Relaxed structures: ScAl3N4

One point defect at a time was put into ScAl3N4: Al vacancy; Al-on-Sc antisite. The perfect cell has 32 atoms. Its lattice was held, and the atoms relaxed.

A neutral Al vacancy in ScAl3N4 (Pm-3m), 32-atom cell, spin-polarized, relaxed in PBEsol (VASP):
{"group": "I4/mmm", "cell": {"a": 8.375, "c": 8.375}, "sites": [["Al", "2b", 0, 0, 0.5], ["Al", "4c", 0, 0.5, 0], ["Al", "16n", 0, 0.2451, 0.2467], ["N", "4d", 0, 0.5, 0.25], ["N", "4e", 0, 0, 0.2651], ["N", "8f", 0.25, 0.25, 0.25], ["N", "8i", 0, 0.2719, 0], ["N", "8j", 0, 0.2469, 0.5], ["Sc", "8h", 0.2443, 0.2443, 0]]}

A neutral Al-on-Sc antisite in ScAl3N4 (Pm-3m), 32-atom cell, relaxed in PBEsol (VASP):
{"group": "Im-3m", "cell": {"a": 8.375}, "sites": [["Al", "2a", 0, 0, 0], ["Al", "24h", 0, 0.2483, 0.2483], ["N", "8c", 0.25, 0.25, 0.25], ["N", "12d", 0, 0.25, 0.5], ["N", "12e", 0, 0, 0.2407], ["Sc", "6b", 0, 0, 0.5]]}
